Relaxed structures: In4GaP5

In In4GaP5, every P atom was replaced by N, As or Sb. Each began in the structure of In4GaP5, and the atoms and the lattice relaxed within its symmetry.

In4GaP5 (I-4), relaxed in PBEsol (our DFT code):
{"group": "I-4", "cell": {"a": 9.147, "c": 5.791}, "sites": [["Ga", "2d", 0, 0.5, 0.75], ["In", "8g", 0.1009, 0.796, 0.2505], ["P", "2b", 0, 0, 0.5], ["P", "8g", 0.0938, 0.3091, 0.9838]]}

In4GaP5 (I-4), relaxed in r2SCAN+SOC (our DFT code):
{"group": "I-4", "cell": {"a": 9.185, "c": 5.815}, "sites": [["Ga", "2d", 0, 0.5, 0.75], ["In", "8g", 0.101, 0.796, 0.2505], ["P", "2b", 0, 0, 0.5], ["P", "8g", 0.0936, 0.3093, 0.9837]]}

In4GaP5 (I-4), relaxed in HISS (our DFT code):
{"group": "I-4", "cell": {"a": 9.126, "c": 5.777}, "sites": [["Ga", "2d", 0, 0.5, 0.75], ["In", "8g", 0.101, 0.7963, 0.2505], ["P", "2b", 0, 0, 0.5], ["P", "8g", 0.094, 0.3089, 0.9846]]}

In4GaP5 (I-4), relaxed in LDA (CP2K):
{"group": "I-4", "cell": {"a": 9.088, "c": 5.754}, "sites": [["Ga", "2d", 0, 0.5, 0.75], ["In", "8g", 0.1009, 0.796, 0.2504], ["P", "2b", 0, 0, 0.5], ["P", "8g", 0.0938, 0.3092, 0.9838]]}

In4GaN5 (I-4), relaxed in PBEsol (our DFT code):
{"group": "I-4", "cell": {"a": 7.719, "c": 4.892}, "sites": [["Ga", "2d", 0, 0.5, 0.75], ["In", "8g", 0.102, 0.7956, 0.2502], ["N", "2b", 0, 0, 0.5], ["N", "8g", 0.0913, 0.3125, 0.9797]]}

In4GaN5 (I-4), relaxed in HISS (our DFT code):
{"group": "I-4", "cell": {"a": 7.659, "c": 4.853}, "sites": [["Ga", "2d", 0, 0.5, 0.75], ["In", "8g", 0.102, 0.7958, 0.2505], ["N", "2b", 0, 0, 0.5], ["N", "8g", 0.0916, 0.3119, 0.9806]]}

In4GaN5 (I-4), relaxed in HSE06 (VASP):
{"group": "I-4", "cell": {"a": 7.721, "c": 4.891}, "sites": [["Ga", "2d", 0, 0.5, 0.75], ["In", "8g", 0.102, 0.7958, 0.2504], ["N", "2b", 0, 0, 0.5], ["N", "8g", 0.0915, 0.3122, 0.9801]]}

In4GaAs5 (I-4), relaxed in PBEsol (our DFT code):
{"group": "I-4", "cell": {"a": 9.483, "c": 6.004}, "sites": [["As", "2b", 0, 0, 0.5], ["As", "8g", 0.0942, 0.3085, 0.9844], ["Ga", "2d", 0, 0.5, 0.75], ["In", "8g", 0.1007, 0.796, 0.2506]]}

In4GaAs5 (I-4), relaxed in HISS (our DFT code):
{"group": "I-4", "cell": {"a": 9.448, "c": 5.981}, "sites": [["As", "2b", 0, 0, 0.5], ["As", "8g", 0.0943, 0.3084, 0.9852], ["Ga", "2d", 0, 0.5, 0.75], ["In", "8g", 0.1008, 0.7964, 0.2506]]}

In4GaAs5 (I-4), relaxed in HSE06 (VASP):
{"group": "I-4", "cell": {"a": 9.511, "c": 6.02}, "sites": [["As", "2b", 0, 0, 0.5], ["As", "8g", 0.0943, 0.3083, 0.9851], ["Ga", "2d", 0, 0.5, 0.75], ["In", "8g", 0.1008, 0.7963, 0.2507]]}

In4GaSb5 (I-4), relaxed in r2SCAN+SOC (our DFT code):
{"group": "I-4", "cell": {"a": 10.227, "c": 6.474}, "sites": [["Ga", "2d", 0, 0.5, 0.75], ["In", "8g", 0.1005, 0.7964, 0.2505], ["Sb", "2b", 0, 0, 0.5], ["Sb", "8g", 0.0949, 0.3077, 0.9859]]}

In4GaSb5 (I-4), relaxed in HISS (our DFT code):
{"group": "I-4", "cell": {"a": 10.147, "c": 6.422}, "sites": [["Ga", "2d", 0, 0.5, 0.75], ["In", "8g", 0.1005, 0.7966, 0.2505], ["Sb", "2b", 0, 0, 0.5], ["Sb", "8g", 0.0951, 0.3075, 0.9865]]}

In4GaSb5 (I-4), relaxed in HSE06 (VASP):
{"group": "I-4", "cell": {"a": 10.215, "c": 6.463}, "sites": [["Ga", "2d", 0, 0.5, 0.75], ["In", "8g", 0.1004, 0.7965, 0.2505], ["Sb", "2b", 0, 0, 0.5], ["Sb", "8g", 0.0951, 0.3074, 0.9865]]}

In4GaSb5 (I-4), relaxed in LDA (CP2K):
{"group": "I-4", "cell": {"a": 10.087, "c": 6.383}, "sites": [["Ga", "2d", 0, 0.5, 0.75], ["In", "8g", 0.1003, 0.7963, 0.2504], ["Sb", "2b", 0, 0, 0.5], ["Sb", "8g", 0.095, 0.3076, 0.986]]}

In4GaAs5 (I-4), held on the lattice of In4GaP5, relaxed in r2SCAN (our DFT code):
{"group": "I-4", "cell": {"a": 9.187, "c": 5.817}, "sites": [["As", "2b", 0, 0, 0.5], ["As", "8g", 0.0941, 0.3088, 0.9827], ["Ga", "2d", 0, 0.5, 0.75], ["In", "8g", 0.1002, 0.7953, 0.2502]]}

In4GaAs5 (I-4), held on the lattice of In4GaP5, relaxed in PBEsol (our DFT code):
{"group": "I-4", "cell": {"a": 9.147, "c": 5.791}, "sites": [["As", "2b", 0, 0, 0.5], ["As", "8g", 0.0944, 0.3085, 0.9823], ["Ga", "2d", 0, 0.5, 0.75], ["In", "8g", 0.0997, 0.795, 0.2503]]}

In4GaAs5 (I-4), held on the lattice of In4GaP5, relaxed in HISS (our DFT code):
{"group": "I-4", "cell": {"a": 9.126, "c": 5.777}, "sites": [["As", "2b", 0, 0, 0.5], ["As", "8g", 0.0943, 0.3086, 0.9837], ["Ga", "2d", 0, 0.5, 0.75], ["In", "8g", 0.1003, 0.7957, 0.2501]]}

In4GaAs5 (I-4), held on the lattice of In4GaP5, relaxed in HSE06 (VASP):
{"group": "I-4", "cell": {"a": 9.182, "c": 5.81}, "sites": [["As", "2b", 0, 0, 0.5], ["As", "8g", 0.0944, 0.3085, 0.9836], ["Ga", "2d", 0, 0.5, 0.75], ["In", "8g", 0.1002, 0.7956, 0.2502]]}
